Relaxed structures: PbSnS2

In PbSnS2, every Pb atom was replaced by Cd or Hg. Each began in the structure of PbSnS2, and the atoms and the lattice relaxed within its symmetry.

PbSnS2 (R-3m), relaxed in r2SCAN+rVV10+SOC (our DFT code):
{"group": "R-3m", "cell": {"a": 4.134, "c": 40.584}, "sites": [["Pb", "6c", 0, 0, 0.3761], ["S", "3a", 0, 0, 0], ["S", "3b", 0, 0, 0.5], ["S", "6c", 0, 0, 0.2469], ["Sn", "6c", 0, 0, 0.1261]]}

PbSnS2 (R-3m), relaxed in HISS (our DFT code):
{"group": "R-3m", "cell": {"a": 4.157, "c": 40.726}, "sites": [["Pb", "6c", 0, 0, 0.376], ["S", "3a", 0, 0, 0], ["S", "3b", 0, 0, 0.5], ["S", "6c", 0, 0, 0.2477], ["Sn", "6c", 0, 0, 0.126]]}

PbSnS2 (R-3m), relaxed in vdW-DF-C09 (SIESTA):
{"group": "R-3m", "cell": {"a": 4.156, "c": 40.734}, "sites": [["Pb", "6c", 0, 0, 0.376], ["S", "3a", 0, 0, 0], ["S", "3b", 0, 0, 0.5], ["S", "6c", 0, 0, 0.2476], ["Sn", "6c", 0, 0, 0.1261]]}

CdSnS2 (R-3m), unstable to distortion according to a learned potential, relaxed in r2SCAN (our DFT code):
{"group": "R-3m", "cell": {"a": 3.989, "c": 38.988}, "sites": [["Cd", "6c", 0, 0, 0.3724], ["S", "3a", 0, 0, 0], ["S", "3b", 0, 0, 0.5], ["S", "6c", 0, 0, 0.2554], ["Sn", "6c", 0, 0, 0.1222]]}

CdSnS2 (R-3m), unstable to distortion according to a learned potential, relaxed in PBEsol (our DFT code):
{"group": "R-3m", "cell": {"a": 3.95, "c": 38.474}, "sites": [["Cd", "6c", 0, 0, 0.3724], ["S", "3a", 0, 0, 0], ["S", "3b", 0, 0, 0.5], ["S", "6c", 0, 0, 0.2555], ["Sn", "6c", 0, 0, 0.1221]]}

CdSnS2 (R-3m), unstable to distortion according to a learned potential, relaxed in HSE06 (our DFT code):
{"group": "R-3m", "cell": {"a": 3.99, "c": 38.979}, "sites": [["Cd", "6c", 0, 0, 0.3725], ["S", "3a", 0, 0, 0], ["S", "3b", 0, 0, 0.5], ["S", "6c", 0, 0, 0.2554], ["Sn", "6c", 0, 0, 0.1222]]}

CdSnS2 (R-3m), unstable to distortion according to a learned potential, relaxed in HISS (our DFT code):
{"group": "R-3m", "cell": {"a": 3.979, "c": 38.887}, "sites": [["Cd", "6c", 0, 0, 0.3724], ["S", "3a", 0, 0, 0], ["S", "3b", 0, 0, 0.5], ["S", "6c", 0, 0, 0.2556], ["Sn", "6c", 0, 0, 0.1222]]}

CdSnS2 (R-3m), unstable to distortion according to a learned potential, relaxed in vdW-DF-C09 (SIESTA):
{"group": "R-3m", "cell": {"a": 3.982, "c": 38.694}, "sites": [["Cd", "6c", 0, 0, 0.372], ["S", "3a", 0, 0, 0], ["S", "3b", 0, 0, 0.5], ["S", "6c", 0, 0, 0.2563], ["Sn", "6c", 0, 0, 0.1218]]}

HgSnS2 (R-3m), unstable to distortion according to a learned potential, relaxed in r2SCAN (our DFT code):
{"group": "R-3m", "cell": {"a": 4.017, "c": 38.78}, "sites": [["Hg", "6c", 0, 0, 0.3723], ["S", "3a", 0, 0, 0], ["S", "3b", 0, 0, 0.5], ["S", "6c", 0, 0, 0.2521], ["Sn", "6c", 0, 0, 0.1224]]}

HgSnS2 (R-3m), unstable to distortion according to a learned potential, relaxed in PBEsol (our DFT code):
{"group": "R-3m", "cell": {"a": 3.974, "c": 38.292}, "sites": [["Hg", "6c", 0, 0, 0.3723], ["S", "3a", 0, 0, 0], ["S", "3b", 0, 0, 0.5], ["S", "6c", 0, 0, 0.2527], ["Sn", "6c", 0, 0, 0.1223]]}

HgSnS2 (R-3m), unstable to distortion according to a learned potential, relaxed in r2SCAN+rVV10+SOC (our DFT code):
{"group": "R-3m", "cell": {"a": 3.992, "c": 38.464}, "sites": [["Hg", "6c", 0, 0, 0.3722], ["S", "3a", 0, 0, 0], ["S", "3b", 0, 0, 0.5], ["S", "6c", 0, 0, 0.2526], ["Sn", "6c", 0, 0, 0.1223]]}

HgSnS2 (R-3m), unstable to distortion according to a learned potential, relaxed in HSE06 (our DFT code):
{"group": "R-3m", "cell": {"a": 4.016, "c": 38.727}, "sites": [["Hg", "6c", 0, 0, 0.3726], ["S", "3a", 0, 0, 0], ["S", "3b", 0, 0, 0.5], ["S", "6c", 0, 0, 0.2532], ["Sn", "6c", 0, 0, 0.1223]]}

HgSnS2 (R-3m), unstable to distortion according to a learned potential, relaxed in HISS (our DFT code):
{"group": "R-3m", "cell": {"a": 4.004, "c": 38.609}, "sites": [["Hg", "6c", 0, 0, 0.3726], ["S", "3a", 0, 0, 0], ["S", "3b", 0, 0, 0.5], ["S", "6c", 0, 0, 0.2535], ["Sn", "6c", 0, 0, 0.1223]]}

HgSnS2 (R-3m), unstable to distortion according to a learned potential, relaxed in vdW-DF-C09 (SIESTA):
{"group": "R-3m", "cell": {"a": 4.002, "c": 38.644}, "sites": [["Hg", "6c", 0, 0, 0.3722], ["S", "3a", 0, 0, 0], ["S", "3b", 0, 0, 0.5], ["S", "6c", 0, 0, 0.2543], ["Sn", "6c", 0, 0, 0.1221]]}

CdSnS2 (R-3m), held on the lattice of PbSnS2, relaxed in r2SCAN (our DFT code):
{"group": "R-3m", "cell": {"a": 4.167, "c": 40.848}, "sites": [["Cd", "6c", 0, 0, 0.3724], ["S", "3a", 0, 0, 0], ["S", "3b", 0, 0, 0.5], ["S", "6c", 0, 0, 0.2555], ["Sn", "6c", 0, 0, 0.1222]]}

CdSnS2 (R-3m), held on the lattice of PbSnS2, relaxed in PBEsol (our DFT code):
{"group": "R-3m", "cell": {"a": 4.115, "c": 40.348}, "sites": [["Cd", "6c", 0, 0, 0.3724], ["S", "3a", 0, 0, 0], ["S", "3b", 0, 0, 0.5], ["S", "6c", 0, 0, 0.2555], ["Sn", "6c", 0, 0, 0.1221]]}

CdSnS2 (R-3m), held on the lattice of PbSnS2, relaxed in HSE06 (our DFT code):
{"group": "R-3m", "cell": {"a": 4.166, "c": 40.82}, "sites": [["Cd", "6c", 0, 0, 0.3725], ["S", "3a", 0, 0, 0], ["S", "3b", 0, 0, 0.5], ["S", "6c", 0, 0, 0.2554], ["Sn", "6c", 0, 0, 0.1223]]}

CdSnS2 (R-3m), held on the lattice of PbSnS2, relaxed in HISS (our DFT code):
{"group": "R-3m", "cell": {"a": 4.156, "c": 40.721}, "sites": [["Cd", "6c", 0, 0, 0.3724], ["S", "3a", 0, 0, 0], ["S", "3b", 0, 0, 0.5], ["S", "6c", 0, 0, 0.2556], ["Sn", "6c", 0, 0, 0.1222]]}

CdSnS2 (R-3m), held on the lattice of PbSnS2, relaxed in vdW-DF-C09 (SIESTA):
{"group": "R-3m", "cell": {"a": 4.155, "c": 40.723}, "sites": [["Cd", "6c", 0, 0, 0.3722], ["S", "3a", 0, 0, 0], ["S", "3b", 0, 0, 0.5], ["S", "6c", 0, 0, 0.2563], ["Sn", "6c", 0, 0, 0.1219]]}
